Crystal record: Cr3Fe3C (Fd-3m)

The starting structure is that of W3Fe3C (Fd-3m), with W replaced by Cr.

Method
VASP relaxed the atoms and the lattice in PBE, with PBE PAW potentials (C, Cr_pv, Fe_pv), a 520 eV cutoff, Gaussian smearing of 0.1 eV and 4×4×4 k-points along the computed cell's own vectors. The spins are collinear and spin–orbit coupling is left out, so no moment has an orbital part. An atom's moment is the part within a sphere round it, so the atoms' moments needn't add up to the cell's. In a test, such moments on V to Ni lay typically 0.2 to 0.4 μB from measured ordered moments.

Computing times, on virtual CPUs of a shared server
Method | k-points | Work | Runs | Total CPU time
PBE (VASP) | 4×4×4 | 1 cell of 28 atoms, relaxed | 3 | 1.7 h
A total includes any relaxation, mostly from another method's geometry, and further runs for band edges, spin states, other properties or references, whose cells and meshes can differ.

The PBE formation energy is against the pure elements, each relaxed by the same method, and has no fitted corrections. In a test on known compounds, such values lay typically 0.05 eV per atom from measured enthalpies, and over 0.18 in one case of ten.

Structure
The crystal is cubic, Fd-3m (No. 227, origin choice 1), with a = 10.505 Å. These and the sites are of the conventional cell, and the computed one has 28 atoms.

Element | Site | Position | Spin moment in PBE (μB)
C | 16c | 0.1250, 0.1250, 0.1250 | 0.03
Cr | 48f | 0, 0, 0.1957 | −0.49
Fe | 32e | 0.0846, 0.0846, 0.4154 | 0.93
Fe | 16d | 0.1250, 0.1250, 0.6250 | 0.92

Results
Net spin moment of the 28-atom cell: PBE gives 5.21 μB
Formation energy: PBE gives 0.065 eV/atom
Volume: PBE gives 10.35 Å³ per atom

In PBE the state given has antiparallel spins that don't cancel, and no gap or one of under 0.1 eV. Its spins started with sizes of 3 μB on Cr and 3 μB on Fe. The crystal was relaxed from a start with parallel spins. No other order was tried, so the true one is left open. The relaxation kept the symmetry of the atoms and their starting spins. Any distortions of under 0.02 Å were then averaged out.

As the formation energy is positive, the crystal is unstable against its elements in this method.